Relaxed structures: Zr2Nb5C3

One point defect at a time was put into Zr2Nb5C3: Zr vacancy; Nb vacancy (site 2 of 3). The perfect cell has 40 atoms. Its lattice was held, and the atoms relaxed.

Zr2Nb5C3 (R-3m), relaxed in r2SCAN:
{"group": "R-3m", "cell": {"a": 3.152, "c": 53.652}, "sites": [["C", "3a", 0, 0, 0], ["C", "6c", 0, 0, 0.1418], ["Nb", "3b", 0, 0, 0.5], ["Nb", "6c", 0, 0, 0.2135], ["Nb", "6c", 0, 0, 0.3101], ["Zr", "6c", 0, 0, 0.4046]]}

Zr2Nb5C3 (R-3m), relaxed in PBEsol:
{"group": "R-3m", "cell": {"a": 3.122, "c": 53.274}, "sites": [["C", "3a", 0, 0, 0], ["C", "6c", 0, 0, 0.1418], ["Nb", "3b", 0, 0, 0.5], ["Nb", "6c", 0, 0, 0.2136], ["Nb", "6c", 0, 0, 0.3102], ["Zr", "6c", 0, 0, 0.4046]]}

Zr2Nb5C3 (R-3m), relaxed in r2SCAN+D3(BJ)-ATM:
{"group": "R-3m", "cell": {"a": 3.142, "c": 53.507}, "sites": [["C", "3a", 0, 0, 0], ["C", "6c", 0, 0, 0.1418], ["Nb", "3b", 0, 0, 0.5], ["Nb", "6c", 0, 0, 0.2136], ["Nb", "6c", 0, 0, 0.31], ["Zr", "6c", 0, 0, 0.4046]]}

A neutral Zr vacancy in Zr2Nb5C3 (R-3m), 40-atom cell, relaxed in r2SCAN:
{"group": "R3m", "cell": {"a": 6.303, "c": 53.652}, "sites": [["C", "3a", 0, 0, 0.0013], ["C", "3a", 0, 0, 0.1407], ["C", "3a", 0, 0, 0.8577], ["C", "9b", 0.0002, 0.5001, 0.8577], ["C", "9b", 0.0002, 0.5001, 0.0008], ["C", "9b", 0.0008, 0.5004, 0.1411], ["Nb", "3a", 0, 0, 0.2131], ["Nb", "3a", 0, 0, 0.3109], ["Nb", "3a", 0, 0, 0.4996], ["Nb", "3a", 0, 0, 0.6909], ["Nb", "3a", 0, 0, 0.7859], ["Nb", "9b", 0.1667, 0.3334, 0.6443], ["Nb", "9b", 0.1667, 0.3334, 0.5464], ["Nb", "9b", 0.1668, 0.3336, 0.8327], ["Nb", "9b", 0.1672, 0.3345, 0.119], ["Nb", "9b", 0.1673, 0.3347, 0.024], ["Zr", "3a", 0, 0, 0.5954], ["Zr", "9b", 0.0139, 0.507, 0.4052], ["Zr", "9b", 0.1668, 0.3336, 0.9288]]}

A neutral Zr vacancy in Zr2Nb5C3 (R-3m), 40-atom cell, relaxed in PBEsol:
{"group": "R3m", "cell": {"a": 6.244, "c": 53.274}, "sites": [["C", "3a", 0, 0, 0.3577], ["C", "3a", 0, 0, 0.5013], ["C", "3a", 0, 0, 0.6406], ["C", "9b", 0.0001, 0.5001, 0.3576], ["C", "9b", 0.0008, 0.5004, 0.641], ["C", "9b", 0.1667, 0.3335, 0.8343], ["Nb", "3a", 0, 0, 0.1909], ["Nb", "3a", 0, 0, 0.2858], ["Nb", "3a", 0, 0, 0.7131], ["Nb", "3a", 0, 0, 0.8112], ["Nb", "3a", 0, 0, 0.9995], ["Nb", "9b", 0.1667, 0.3334, 0.1445], ["Nb", "9b", 0.1667, 0.3335, 0.0464], ["Nb", "9b", 0.1669, 0.3337, 0.3326], ["Nb", "9b", 0.1671, 0.3341, 0.5241], ["Nb", "9b", 0.1671, 0.3343, 0.6188], ["Zr", "3a", 0, 0, 0.0954], ["Zr", "9b", 0.0137, 0.5068, 0.9052], ["Zr", "9b", 0.167, 0.334, 0.4289]]}

A neutral Zr vacancy in Zr2Nb5C3 (R-3m), 40-atom cell, relaxed in r2SCAN+D3(BJ)-ATM:
{"group": "R3m", "cell": {"a": 6.285, "c": 53.507}, "sites": [["C", "3a", 0, 0, 0.3577], ["C", "3a", 0, 0, 0.5014], ["C", "3a", 0, 0, 0.6406], ["C", "9b", 0.0002, 0.5001, 0.3577], ["C", "9b", 0.0003, 0.5002, 0.5008], ["C", "9b", 0.0009, 0.5004, 0.6411], ["Nb", "3a", 0, 0, 0.191], ["Nb", "3a", 0, 0, 0.2858], ["Nb", "3a", 0, 0, 0.7132], ["Nb", "3a", 0, 0, 0.8108], ["Nb", "3a", 0, 0, 0.9996], ["Nb", "9b", 0.1667, 0.3334, 0.0465], ["Nb", "9b", 0.1667, 0.3335, 0.1443], ["Nb", "9b", 0.1669, 0.3337, 0.3326], ["Nb", "9b", 0.1673, 0.3347, 0.6188], ["Nb", "9b", 0.1674, 0.3349, 0.5241], ["Zr", "3a", 0, 0, 0.0954], ["Zr", "9b", 0.0138, 0.5069, 0.9052], ["Zr", "9b", 0.1668, 0.3335, 0.4288]]}

A neutral Nb vacancy (site 2 of 3) in Zr2Nb5C3 (R-3m), 40-atom cell, relaxed in r2SCAN:
{"group": "R3m", "cell": {"a": 6.303, "c": 53.652}, "sites": [["C", "3a", 0, 0, 0.1423], ["C", "3a", 0, 0, 0.8588], ["C", "3a", 0, 0, 0.9998], ["C", "9b", 0.0003, 0.5001, 0.1421], ["C", "9b", 0.1667, 0.3334, 0.3332], ["C", "9b", 0.168, 0.336, 0.1918], ["Nb", "3a", 0, 0, 0.3099], ["Nb", "3a", 0, 0, 0.498], ["Nb", "3a", 0, 0, 0.6899], ["Nb", "3a", 0, 0, 0.7873], ["Nb", "9b", 0.0001, 0.5001, 0.3101], ["Nb", "9b", 0.0013, 0.5006, 0.7867], ["Nb", "9b", 0.0112, 0.5056, 0.2123], ["Nb", "9b", 0.1668, 0.3335, 0.023], ["Nb", "9b", 0.1684, 0.3368, 0.8343], ["Zr", "3a", 0, 0, 0.4035], ["Zr", "3a", 0, 0, 0.5944], ["Zr", "9b", 0.0014, 0.5007, 0.4051], ["Zr", "9b", 0.0149, 0.5074, 0.5956]]}

A neutral Nb vacancy (site 2 of 3) in Zr2Nb5C3 (R-3m), 40-atom cell, relaxed in PBEsol:
{"group": "R3m", "cell": {"a": 6.244, "c": 53.274}, "sites": [["C", "3a", 0, 0, 0.1423], ["C", "3a", 0, 0, 0.8588], ["C", "3a", 0, 0, 0.9998], ["C", "9b", 0.0003, 0.5001, 0.1421], ["C", "9b", 0.1667, 0.3335, 0.3331], ["C", "9b", 0.167, 0.334, 0.192], ["Nb", "3a", 0, 0, 0.31], ["Nb", "3a", 0, 0, 0.4984], ["Nb", "3a", 0, 0, 0.6896], ["Nb", "3a", 0, 0, 0.7872], ["Nb", "9b", 0.0012, 0.5006, 0.7867], ["Nb", "9b", 0.0099, 0.5049, 0.2126], ["Nb", "9b", 0.1668, 0.3335, 0.6434], ["Nb", "9b", 0.1668, 0.3336, 0.0229], ["Nb", "9b", 0.1681, 0.3362, 0.8342], ["Zr", "3a", 0, 0, 0.4039], ["Zr", "3a", 0, 0, 0.5945], ["Zr", "9b", 0.0013, 0.5006, 0.405], ["Zr", "9b", 0.0148, 0.5074, 0.5954]]}

A neutral Nb vacancy (site 2 of 3) in Zr2Nb5C3 (R-3m), 40-atom cell, relaxed in r2SCAN+D3(BJ)-ATM:
{"group": "R3m", "cell": {"a": 6.285, "c": 53.507}, "sites": [["C", "3a", 0, 0, 0.1422], ["C", "3a", 0, 0, 0.8589], ["C", "3a", 0, 0, 0.9998], ["C", "9b", 0.0002, 0.5001, 0.1421], ["C", "9b", 0.1667, 0.3334, 0.3332], ["C", "9b", 0.1678, 0.3355, 0.1919], ["Nb", "3a", 0, 0, 0.3098], ["Nb", "3a", 0, 0, 0.4981], ["Nb", "3a", 0, 0, 0.69], ["Nb", "3a", 0, 0, 0.7872], ["Nb", "9b", 0.0002, 0.5001, 0.31], ["Nb", "9b", 0.0011, 0.5006, 0.7866], ["Nb", "9b", 0.0108, 0.5054, 0.2125], ["Nb", "9b", 0.1667, 0.3334, 0.023], ["Nb", "9b", 0.1684, 0.3368, 0.8343], ["Zr", "3a", 0, 0, 0.4034], ["Zr", "3a", 0, 0, 0.5945], ["Zr", "9b", 0.0013, 0.5006, 0.4051], ["Zr", "9b", 0.0143, 0.5071, 0.5955]]}
